Computed properties of IrPtCu (P-6m2)

IrPtCu was built from IrCoCu (P-6m2; itself made from Co by substitution) by replacing Co by Pt.

The geometry is from PBEsol (Quantum ESPRESSO, 45 Ry cutoff) under symmetry constraints. Values from the machine-learned potential MACE-MPA-0 and RPBE (VASP) follow a separate relaxation.

Computing times, on virtual CPUs of a shared server
Method | k-points | One run
PBEsol (Quantum ESPRESSO) | 17×17×3 | 1.7 min on 6 CPUs
RPBE (VASP) | 17×17×3 | not given
r2SCAN (VASP) | 17×17×3 | not given
MACE-MPA-0 | n/a | under 1 s on 1 CPU
One run is the wall time to compute the 6-atom cell from scratch, at fixed geometry with those k-points, plus any analysis of its bands, orbitals and charges, which differs between methods.

The density of states is a broadened average over interpolated bands, and can be 20% or more from the value at the Fermi level itself.

The crystal is hexagonal (P-6m2). Its primitive cell in extended XYZ format, in Å:
6
Lattice="2.6875 0 0 -1.3438 2.3275 0 0 0 13.1215" pbc="T T T"
Pt 0 1.552 4.263
Pt 0 1.552 8.859
Cu 0 0 11.013
Cu 0 0 2.108
Ir 0 1.552 0
Ir 0 0 6.561

Property | PBEsol | MACE-MPA-0 | RPBE
Formation energy (eV/atom) | 0.085 | 0.049 | 0.066
Volume per atom (Å³) | 13.68 | 14.14 | 14.54
Bulk modulus (GPa) | n/a | 233 | n/a
Density of states at E_F (states/eV per atom) | 1.34 | n/a | 1.41

It has no band gap in PBEsol, and the states at the Fermi level are mainly Ir d and Pt d.

At 0 K, MACE-MPA-0 finds no imaginary vibration at the zone centre. In PBEsol it is unstable against its elements.